Computed properties of AlScIn2N4 (I-4m2)

AlScIn2N4 was derived from YScIn2N4 (I-4m2; itself made from ScN by substitution) by replacing Y by Al.

Structure relaxed by r2SCAN in the program VASP. Also run on that structure: TPSS (VASP). Relaxed separately: PBEsol (VASP) and the machine-learned potential PET-OMat-S.

Computing times, on virtual CPUs of a shared server
Method | k-points | One run
r2SCAN (VASP) | 11×11×11 | not given
r2SCAN (GPAW) | 11×11×11 | 35 min on 8 CPUs
PBEsol (VASP) | 11×11×11 | not given
TPSS (VASP) | 11×11×11 | not given
PET-OMat-S | n/a | under 1 s on 1 CPU
One run is the wall time to compute the 8-atom cell from scratch, at fixed geometry with those k-points, plus any analysis of its bands, orbitals and charges, which differs between methods.

A machine-learned potential finds that this structure, once disturbed, distorts and gains at least 12 meV per atom.

The crystal is tetragonal (I-4m2). Its primitive cell in extended XYZ format, in Å:
8
Lattice="-2.2599 2.2599 4.4597 2.2599 -2.2599 4.4597 2.2599 2.2599 -4.4597" pbc="T T T"
N 0 0 6.66
N 0 0 2.259
N 0 2.26 0.218
N 0 2.26 4.242
Sc 0 0 4.46
Al 0 2.26 2.23
In 0 0 0
In 2.26 0 2.23

Sc has 6 N at 2.20 to 2.27 Å; Al has 6 N at 2.01 to 2.26 Å; In has 6 N at 2.26 to 2.45 Å.

Property | Method and value
Band gap (eV) | r2SCAN gives 1.31, PBEsol gives 0.84, TPSS gives 0.86
Formation energy (eV/atom) | r2SCAN gives −0.752, PBEsol gives −0.659, PET-OMat-S gives −0.540
Volume per atom (Å³) | r2SCAN gives 11.39, PBEsol gives 11.29, PET-OMat-S gives 11.63
Harmonic-mean electron mass (m_e) | r2SCAN gives 0.182, TPSS gives 0.149
Harmonic-mean hole mass (m_e) | r2SCAN gives 0.84, PBEsol gives 0.81, TPSS gives 0.83

In r2SCAN the gap is indirect; the valence edge is mainly N p; the conduction edge is mainly In s and N s.

At 0 K, PET-OMat-S finds it unstable, with imaginary vibration at the zone centre (down to 206i cm⁻¹).